Relaxed structures: HgZnTe2

In HgZnTe2, every Zn atom was replaced by Cd or Pb. Each began in the structure of HgZnTe2, and the atoms and the lattice relaxed within its symmetry.

HgPbTe2 (P-4m2), unstable to distortion according to a learned potential, relaxed in PBE (GPAW):
{"group": "P-4m2", "cell": {"a": 4.882, "c": 7.163}, "sites": [["Hg", "1a", 0, 0, 0], ["Pb", "1c", 0.5, 0.5, 0.5], ["Te", "2g", 0, 0.5, 0.2196]]}
